Monoclinic BaSr3Au4Sb4 from first principles

This crystal was derived from BaCuSb (P63/mmc) by replacing 75% of the Ba by Sr in an ordered pattern, then replacing Cu by Au.

Method
We optimised the atoms and lattice with plane-wave r2SCAN in our DFT code, keeping the symmetry. For comparison we relaxed it with PBEsol (our DFT code) and the machine-learned potential PET-OMat-S.

Computing times, on virtual CPUs of a shared AMD EPYC server
Method | k-points | One run
r2SCAN (our DFT code) | 6×4×6 | 2.4 min on 2 CPUs
PBEsol (our DFT code) | 6×4×6 | 2.5 min on 1 CPU
MS-B86bl (VASP) | 6×4×6 | not given
r2SCAN+SOC (our DFT code) | 6×4×6 | 2.6 min on 8 CPUs
HSE06 (our DFT code) | 6×4×6 | 66 s on 12 CPUs
PET-OMat-S | n/a | under 1 s on 1 CPU
One run is the wall time to compute the 12-atom cell from scratch, at fixed geometry with those k-points, plus any analysis of its bands, orbitals and charges, which differs between methods.

Structure
The crystal is monoclinic, C2/m (No. 12), with a = 19.695 Å, b = 4.742 Å, c = 8.206 Å, β = 114.6°. Its sites are Au 4i (0.1306, 0, 0.463), 4i (0.3698, 0, 0.036); Sb 4i (0.1275, 0, 0.796), 4i (0.6263, 0, 0.291); Sr 4i (0.2500, 0, 0.250), 2a (0, 0, 0); Ba 2d (0, 1/2, 1/2).

Properties
Property | r2SCAN | PBEsol | PET-OMat-S
Formation energy (eV/atom) | −1.030 | −0.898 | −0.889
Volume per atom (Å³) | 29.03 | 27.97 | 29.74
Bulk modulus (GPa) | n/a | 53 | 46
Shear modulus (GPa) | n/a | 30 | 25
Debye temperature from elasticity (K) | n/a | 207 | 191
Highest TO phonon at Γ (cm⁻¹) | 161 | 167 | 151

It has no band gap in r2SCAN. It has none in HSE06 either. Local-orbital BLYP in the program SIESTA disagrees on the volume per atom, giving 31.92 Å³.

Stability
At 0 K, r2SCAN finds no imaginary vibration at the zone centre.